Computed properties of Sr5CaO6 (C2/m)

The starting structure is a calculated one from the Alexandria database (agm003675412).

How was it computed?
HSE06: hybrid DFT (our DFT code), gave the structure
r2SCAN: meta-GGA DFT (our DFT code), relaxed for itself
MACE-MPA-0: machine-learned potential, relaxed for itself

Computing times, on virtual CPUs of a shared AMD EPYC server
Method | k-points | One run
HSE06 (our DFT code) | 5×5×4 | 86 s on 2 CPUs
HSE06 (VASP) | 3×3×3 | not given
r2SCAN (our DFT code) | 5×5×4 | 59 s on 1 CPU
r2SCAN+D3(BJ) (our DFT code) | 5×5×4 | 23 s on 1 CPU
HSE12 (VASP) | 3×3×2 | not given
MACE-MPA-0 | n/a | under 1 s on 1 CPU
One run is the wall time to compute the 12-atom cell from scratch, at fixed geometry with those k-points, plus any analysis of its bands, orbitals and charges, which differs between methods. Semilocal runs correct the energies, forces and stresses of HSE06 (VASP) for a coarse k-mesh, and a single run's time leaves them out.

Where are the atoms?
The crystal is monoclinic (C2/m). Its primitive cell in POSCAR format:
Sr5CaO6
1.0
3.1224 -5.4091 -0.0002
3.1224 5.4091 -0.0002
-2.0803 0 5.8831
O Ca Sr
6 1 5
Direct
0.2578 0.2578 0.7442
0.7422 0.7422 0.2558
0.9058 0.582 0.7459
0.0942 0.418 0.2541
0.418 0.0942 0.2541
0.582 0.9058 0.7459
0.5 0.5 0.5
0 0 0
0.665 0.335 0
0.335 0.665 0
0.8331 0.1669 0.5
0.1669 0.8331 0.5

Sr has 6 O at 2.53 to 2.62 Å; Ca has 6 O at 2.48 to 2.49 Å.

What is known of its stability?
At 0 K, PBEsol in our DFT code finds no imaginary vibration at the zone centre.

What does the calculation predict?
Band gap (eV): HSE06 gives 4.84, r2SCAN gives 3.83
Formation energy (eV/atom): HSE06 gives −2.786, r2SCAN gives −3.003, MACE-MPA-0 gives −2.881
Volume per atom (Å³): HSE06 gives 16.56, r2SCAN gives 16.61, MACE-MPA-0 gives 16.99
Bulk modulus (GPa): MACE-MPA-0 gives 88
Harmonic-mean hole mass (m_e): r2SCAN gives 0.90
Shear modulus (GPa): MACE-MPA-0 gives 58

In HSE06 the gap is indirect; the valence edge is mainly O p.